Triclinic Rb2Au2IBr5 from first principles

This crystal was modelled from RbAuI3 (C2/m) by replacing 83.3% of the I by Br in an ordered pattern.

Structure relaxed by PBEsol in our DFT code. Also run on that structure: the hybrid HSEsol (VASP).

Computing times, on virtual CPUs of a shared Intel Xeon (Granite Rapids) server
Method | k-points | One run
PBEsol (our DFT code) | 4×4×4 | 3.5 min on 1 CPU
MS2 (VASP) | 4×4×4 | not given
HSEsol (VASP) | 2×2×2 | not given
One run is the wall time to compute the 10-atom cell from scratch, at fixed geometry with those k-points, plus any analysis of its bands, orbitals and charges, which differs between methods.

Spin-orbit coupling is left out of the properties listed below, though the crystal holds I. The formation energy's elemental references include the Br2 molecule and the I2 molecule. In PBEsol, the valence edge lies off the points of symmetry and was only roughly located, which at times puts the hole mass 10% or more off.

Property | PBEsol | HSEsol
Band gap (eV) | 0.33 | 0.69
Formation energy (eV/atom) | −0.957 | n/a
Volume per atom (Å³) | 33.50 | n/a
Bulk modulus (GPa) | 15 | n/a
Harmonic-mean electron mass (m_e) | 0.144 | n/a
Harmonic-mean hole mass (m_e) | 0.22 | n/a

In PBEsol the gap is indirect; the valence edge is mainly Br p and Au d; the conduction edge is mainly Br p and Au d. In GPAW, PBEsol gives a band gap of 0.22 eV.

At 0 K, PBEsol finds no imaginary vibration at the zone centre.

{"space_group": "P1 (No. 1)", "abc_angstrom": [7.378, 7.475, 8.058], "angles": [89.85, 63.88, 60.74], "sites": [["Rb", "1a", 0.4756, 0.2727, 0.7605], ["Rb", "1a", 0.546, 0.7221, 0.2252], ["Br", "1a", 0.5609, 0.7177, 0.6557], ["Br", "1a", 0.0638, 0.7255, 0.179], ["Br", "1a", 0.9428, 0.2644, 0.8144], ["Br", "1a", 0.9327, 0.7946, 0.7985], ["I", "1a", 0.0464, 0.212, 0.2187], ["Br", "1a", 0.4345, 0.2935, 0.3485], ["Au", "1a", 0.9994, 0.9941, 0.9964], ["Au", "1a", 0.998, 0.5035, 0.5032]]}